Relaxed structures: TaSnSe4

One point defect at a time was put into TaSnSe4: Se vacancy (next to 3 Ta); Sn-on-Se antisite (next to 3 Ta); Sn vacancy. The perfect cell has 24 atoms. Its lattice was held, and the atoms relaxed.

A neutral Se vacancy (next to 3 Ta) in TaSnSe4 (P-3m1), 24-atom cell, relaxed in PBE+D3(BJ) (VASP):
{"group": "P3m1", "cell": {"a": 7.296, "c": 12.146}, "sites": [["Se", "1a", 0, 0, 0.64], ["Se", "1c", "2/3", "1/3", 0.3666], ["Se", "1c", "2/3", "1/3", 0.8356], ["Se", "3d", 0.0021, 0.5011, 0.1354], ["Se", "3d", 0.0105, 0.5052, 0.6347], ["Se", "3d", 0.1605, 0.321, 0.8856], ["Se", "3d", 0.1621, 0.3242, 0.3622], ["Sn", "1b", "1/3", "2/3", 0.4901], ["Sn", "3d", 0.3329, 0.1665, 0.5028], ["Ta", "1b", "1/3", "2/3", 0.9967], ["Ta", "3d", 0.405, 0.2025, 0.993]]}

A neutral Sn-on-Se antisite (next to 3 Ta) in TaSnSe4 (P-3m1), 24-atom cell, relaxed in PBE+D3(BJ) (VASP):
{"group": "P3m1", "cell": {"a": 7.296, "c": 12.146}, "sites": [["Se", "1a", 0, 0, 0.629], ["Se", "1c", "2/3", "1/3", 0.357], ["Se", "1c", "2/3", "1/3", 0.8687], ["Se", "3d", 0.0052, 0.5026, 0.1353], ["Se", "3d", 0.1644, 0.3287, 0.8769], ["Se", "3d", 0.1665, 0.333, 0.3525], ["Se", "3d", 0.5025, 0.005, 0.6312], ["Sn", "1a", 0, 0, 0.1683], ["Sn", "1b", "1/3", "2/3", 0.4996], ["Sn", "3d", 0.3331, 0.1666, 0.4924], ["Ta", "1b", "1/3", "2/3", 0.0022], ["Ta", "3d", 0.3546, 0.1773, 0.0035]]}

A neutral Sn vacancy in TaSnSe4 (P-3m1), 24-atom cell, relaxed in PBE+D3(BJ) (VASP):
{"group": "P-3m1", "cell": {"a": 7.296, "c": 12.146}, "sites": [["Se", "2d", "1/3", "2/3", 0.362], ["Se", "2d", "1/3", "2/3", 0.8689], ["Se", "6i", 0.1568, 0.3136, 0.6339], ["Se", "6i", 0.1664, 0.3327, 0.1308], ["Sn", "3f", 0, 0.5, 0.5], ["Ta", "1a", 0, 0, 0], ["Ta", "3e", 0, 0.5, 0]]}
